Relaxed structures: TaTi3Si4

A uniaxial stress strained TaTi3Si4 along [100]. Positive strain is tensile. Indices refer to the conventional cell of the ordered crystal (Pmmm). The atoms and the rest of the lattice relaxed, so that the only stress is the imposed one.

TaTi3Si4 (Pmmm), -3% uniaxial strain along [100], relaxed in PBEsol (VASP):
{"group": "Pmmm", "cell": {"a": 3.448, "b": 4.332, "c": 7.681}, "sites": [["Si", "2r", 0, 0.5, 0.2451], ["Si", "2s", 0.5, 0, 0.2491], ["Ta", "1h", 0.5, 0.5, 0.5], ["Ti", "1a", 0, 0, 0], ["Ti", "1c", 0, 0, 0.5], ["Ti", "1f", 0.5, 0.5, 0]]}

TaTi3Si4 (Pmmm), -1.5% uniaxial strain along [100], relaxed in PBEsol (VASP):
{"group": "Pmmm", "cell": {"a": 3.501, "b": 4.323, "c": 7.618}, "sites": [["Si", "2r", 0, 0.5, 0.2451], ["Si", "2s", 0.5, 0, 0.2491], ["Ta", "1h", 0.5, 0.5, 0.5], ["Ti", "1a", 0, 0, 0], ["Ti", "1c", 0, 0, 0.5], ["Ti", "1f", 0.5, 0.5, 0]]}

TaTi3Si4 (Pmmm), +1.5% uniaxial strain along [100], relaxed in PBEsol (VASP):
{"group": "Pmmm", "cell": {"a": 3.607, "b": 4.301, "c": 7.502}, "sites": [["Si", "2r", 0, 0.5, 0.2451], ["Si", "2s", 0.5, 0, 0.2491], ["Ta", "1h", 0.5, 0.5, 0.5], ["Ti", "1a", 0, 0, 0], ["Ti", "1c", 0, 0, 0.5], ["Ti", "1f", 0.5, 0.5, 0]]}

TaTi3Si4 (Pmmm), +3% uniaxial strain along [100], relaxed in PBEsol (VASP):
{"group": "Pmmm", "cell": {"a": 3.661, "b": 4.282, "c": 7.457}, "sites": [["Si", "2r", 0, 0.5, 0.2452], ["Si", "2s", 0.5, 0, 0.2489], ["Ta", "1h", 0.5, 0.5, 0.5], ["Ti", "1a", 0, 0, 0], ["Ti", "1c", 0, 0, 0.5], ["Ti", "1f", 0.5, 0.5, 0]]}

TaTi3Si4 (Pmmm), +3% uniaxial strain along [100], other dimensions held, relaxed in PBEsol (VASP):
{"group": "Pmmm", "cell": {"a": 3.661, "b": 4.314, "c": 7.557}, "sites": [["Si", "2r", 0, 0.5, 0.2456], ["Si", "2s", 0.5, 0, 0.2493], ["Ta", "1h", 0.5, 0.5, 0.5], ["Ti", "1a", 0, 0, 0], ["Ti", "1c", 0, 0, 0.5], ["Ti", "1f", 0.5, 0.5, 0]]}
